Relaxed structures: Rb2PBr5

The outermost plane of Br on both faces of a (100) film of Rb2PBr5 was replaced by Cl or I. The film has 24 atoms in its cell. They relaxed, at the in-plane lattice that an earlier step gave it.

A (100) film of Rb2PBr5, about 12 Å thick (on the ordered crystal's own axes), relaxed in PBEsol (GPAW):
24
Lattice="7.7063 0 0 0 9.2708 0 0 0 24.3361" pbc="T T F"
Br 2.054 7.123 6.555
Br 5.652 7.123 6.555
Br 3.853 4.546 8.093
P 3.853 6.826 8.18
Rb 0 4.82 8.474
Rb 0 9.047 8.658
Br 2.026 6.847 10.2
Br 5.681 6.847 10.2
Br 1.808 2.318 10.332
Br 5.898 2.318 10.332
P 0 2.191 12.168
Rb 3.853 4.641 12.168
Rb 3.853 9.124 12.168
Br 0 9.201 12.168
Br 1.808 2.318 14.004
Br 5.898 2.318 14.004
Br 2.026 6.847 14.136
Br 5.681 6.847 14.136
Rb 0 9.047 15.678
Rb 0 4.82 15.862
Br 3.853 4.546 16.243
P 3.853 6.826 16.156
Br 2.054 7.123 17.781
Br 5.652 7.123 17.781

A (100) film of Rb2PBr5, about 12 Å thick (on the ordered crystal's own axes), relaxed in r2SCAN (VASP):
24
Lattice="7.7063 0 0 0 9.2708 0 0 0 24.3361" pbc="T T F"
Br 2.058 7.154 6.409
Br 5.649 7.154 6.409
Br 3.853 4.565 7.91
P 3.853 6.828 8.014
Rb 0 4.769 8.393
Rb 0 9.067 8.607
Br 2.007 6.822 10.123
Br 5.699 6.822 10.123
Br 1.827 2.318 10.312
Br 5.879 2.318 10.312
P 0 2.193 12.168
Rb 3.853 4.662 12.168
Rb 3.853 9.075 12.168
Br 0 9.224 12.168
Br 1.827 2.318 14.024
Br 5.879 2.318 14.024
Br 2.007 6.822 14.213
Br 5.699 6.822 14.213
Rb 0 9.067 15.729
Rb 0 4.769 15.943
P 3.853 6.828 16.322
Br 3.853 4.565 16.426
Br 2.058 7.154 17.927
Br 5.649 7.154 17.927

A (100) film of Rb2PBr5, about 12 Å thick (on the ordered crystal's own axes), relaxed in LDA (SIESTA):
24
Lattice="7.7063 0 0 0 9.2708 0 0 0 24.3361" pbc="T T F"
Br 2.013 7.024 6.792
Br 5.693 7.024 6.792
P 3.853 6.838 8.422
Br 3.853 4.539 8.462
Rb 0 4.865 8.697
Rb 0 9.021 8.759
Br 1.817 2.321 10.343
Br 5.889 2.321 10.343
Br 2.019 6.908 10.381
Br 5.687 6.908 10.381
P 0 2.208 12.168
Rb 3.853 4.617 12.168
Br 0 9.204 12.168
Rb 3.853 9.221 12.168
Br 1.817 2.321 13.993
Br 5.889 2.321 13.993
Br 2.019 6.908 13.956
Br 5.687 6.908 13.956
Rb 0 4.865 15.639
Rb 0 9.021 15.577
Br 3.853 4.539 15.874
P 3.853 6.838 15.914
Br 2.013 7.024 17.544
Br 5.693 7.024 17.544

A (100) film of Rb2PBr5, about 12 Å thick (on the ordered crystal's own axes), with Cl for the outermost Br, relaxed in PBEsol (GPAW):
24
Lattice="7.7063 0 0 0 9.2708 0 0 0 24.2223" pbc="T T F"
Cl 2.198 7.195 6.631
Cl 5.509 7.195 6.631
Br 3.853 4.603 7.963
P 3.853 6.886 8.113
Rb 0 4.781 8.474
Rb 0 8.994 8.609
Br 1.998 6.811 10.159
Br 5.708 6.811 10.159
Br 1.809 2.294 10.27
Br 5.897 2.294 10.27
P 0 2.173 12.111
Rb 3.853 4.632 12.111
Rb 3.853 9.066 12.111
Br 0 9.187 12.111
Br 1.809 2.294 13.952
Br 5.897 2.294 13.952
Br 1.998 6.811 14.064
Br 5.708 6.811 14.064
Rb 0 8.994 15.614
Rb 0 4.781 15.748
P 3.853 6.886 16.109
Br 3.853 4.603 16.259
Cl 2.198 7.195 17.591
Cl 5.509 7.195 17.591

A (100) film of Rb2PBr5, about 12 Å thick (on the ordered crystal's own axes), with Cl for the outermost Br, relaxed in r2SCAN (VASP):
24
Lattice="7.7063 0 0 0 9.2708 0 0 0 24.2223" pbc="T T F"
Cl 2.212 7.232 6.468
Cl 5.494 7.232 6.468
Br 3.853 4.629 7.757
P 3.853 6.898 7.918
Rb 0 4.719 8.413
Rb 0 9.015 8.564
Br 1.982 6.789 10.077
Br 5.725 6.789 10.077
Br 1.831 2.287 10.251
Br 5.875 2.287 10.251
P 0 2.166 12.111
Rb 3.853 4.659 12.111
Rb 3.853 9.007 12.111
Br 0 9.203 12.111
Br 1.831 2.287 13.971
Br 5.875 2.287 13.971
Br 1.982 6.789 14.145
Br 5.725 6.789 14.145
Rb 0 9.015 15.659
Rb 0 4.719 15.809
P 3.853 6.898 16.304
Br 3.853 4.629 16.465
Cl 2.212 7.232 17.754
Cl 5.494 7.232 17.754

A (100) film of Rb2PBr5, about 12 Å thick (on the ordered crystal's own axes), with Cl for the outermost Br, relaxed in LDA (SIESTA):
24
Lattice="7.7063 0 0 0 9.2708 0 0 0 24.2223" pbc="T T F"
Cl 2.128 7.044 6.893
Cl 5.578 7.044 6.893
Br 3.853 4.57 8.4
P 3.853 6.871 8.402
Rb 0 4.889 8.609
Rb 0 8.967 8.688
Br 1.812 2.317 10.277
Br 5.894 2.317 10.277
Br 1.999 6.883 10.346
Br 5.707 6.883 10.346
P 0 2.21 12.111
Rb 3.853 4.597 12.111
Br 0 9.209 12.111
Rb 3.853 9.203 12.111
Br 1.812 2.317 13.945
Br 5.894 2.317 13.945
Br 1.999 6.883 13.877
Br 5.707 6.883 13.877
Rb 0 8.967 15.534
Rb 0 4.889 15.614
Br 3.853 4.57 15.822
P 3.853 6.871 15.82
Cl 2.128 7.044 17.329
Cl 5.578 7.044 17.329

A (100) film of Rb2PBr5, about 12 Å thick (on the ordered crystal's own axes), with I for the outermost Br, relaxed in PBEsol (GPAW):
24
Lattice="7.7063 0 0 0 9.2708 0 0 0 24.2223" pbc="T T F"
I 1.936 7.103 6.242
I 5.771 7.103 6.242
Br 3.853 4.501 8.02
P 3.853 6.784 8.033
Rb 0 4.777 8.47
Rb 0 9.108 8.63
Br 2.034 6.877 10.092
Br 5.672 6.877 10.092
Br 1.817 2.33 10.287
Br 5.889 2.33 10.287
P 0 2.196 12.111
Rb 3.853 4.689 12.111
Rb 3.853 9.119 12.111
Br 0 9.203 12.111
Br 1.817 2.33 13.935
Br 5.889 2.33 13.935
Br 2.034 6.877 14.13
Br 5.672 6.877 14.13
Rb 0 9.108 15.592
Rb 0 4.777 15.752
Br 3.853 4.501 16.202
P 3.853 6.784 16.19
I 1.936 7.103 17.981
I 5.771 7.103 17.981

A (100) film of Rb2PBr5, about 12 Å thick (on the ordered crystal's own axes), with I for the outermost Br, relaxed in r2SCAN (VASP):
24
Lattice="7.7063 0 0 0 9.2708 0 0 0 24.2223" pbc="T T F"
I 1.941 7.132 6.07
I 5.766 7.132 6.07
Br 3.853 4.514 7.821
P 3.853 6.782 7.838
Rb 0 4.73 8.386
Rb 0 9.125 8.576
Br 2.016 6.855 10.006
Br 5.691 6.855 10.006
Br 1.836 2.331 10.267
Br 5.87 2.331 10.267
P 0 2.199 12.111
Rb 3.853 4.72 12.111
Rb 3.853 9.07 12.111
Br 0 9.228 12.111
Br 1.836 2.331 13.955
Br 5.87 2.331 13.955
Br 2.016 6.855 14.216
Br 5.691 6.855 14.216
Rb 0 9.125 15.646
Rb 0 4.73 15.836
Br 3.853 4.514 16.401
P 3.853 6.782 16.384
I 1.941 7.132 18.153
I 5.766 7.132 18.153

A (100) film of Rb2PBr5, about 12 Å thick (on the ordered crystal's own axes), with I for the outermost Br, relaxed in LDA (SIESTA):
24
Lattice="7.7063 0 0 0 9.2708 0 0 0 24.2223" pbc="T T F"
I 1.915 7.001 6.482
I 5.791 7.001 6.482
P 3.853 6.802 8.283
Br 3.853 4.504 8.407
Rb 0 4.821 8.725
Rb 0 9.091 8.733
Br 1.83 2.324 10.301
Br 5.877 2.324 10.301
Br 2.022 6.942 10.284
Br 5.684 6.942 10.284
P 0 2.203 12.111
Rb 3.853 4.668 12.111
Br 0 9.2 12.111
Rb 3.853 9.212 12.111
Br 1.83 2.324 13.922
Br 5.877 2.324 13.922
Br 2.022 6.942 13.938
Br 5.684 6.942 13.938
Rb 0 4.821 15.497
Rb 0 9.091 15.489
Br 3.853 4.504 15.815
P 3.853 6.802 15.939
I 1.915 7.001 17.74
I 5.791 7.001 17.74
